Relaxed structures: Ni3Fe

In Ni3Fe, every Fe atom was replaced by Pd or Pt. Each began in the structure of Ni3Fe, and the atoms and the lattice relaxed within its symmetry.

Ni3Fe (P-6m2), spin-polarized, relaxed in PBE (VASP):
{"group": "P-6m2", "cell": {"a": 2.499, "c": 8.187}, "sites": [["Fe", "1f", "2/3", "1/3", 0.5], ["Ni", "1e", "2/3", "1/3", 0], ["Ni", "2h", "1/3", "2/3", 0.2511]]}

Ni3Pt (P-6m2), spin-polarized, relaxed in PBE (VASP):
{"group": "P-6m2", "cell": {"a": 2.642, "c": 8.248}, "sites": [["Ni", "1e", "2/3", "1/3", 0], ["Ni", "2h", "1/3", "2/3", 0.2348], ["Pt", "1f", "2/3", "1/3", 0.5]]}

Ni3Pt (P-6m2), held on the lattice of Ni3Fe, spin-polarized, relaxed in PBE (VASP):
{"group": "P-6m2", "cell": {"a": 2.499, "c": 8.187}, "sites": [["Ni", "1e", "2/3", "1/3", 0], ["Ni", "2h", "1/3", "2/3", 0.2341], ["Pt", "1f", "2/3", "1/3", 0.5]]}
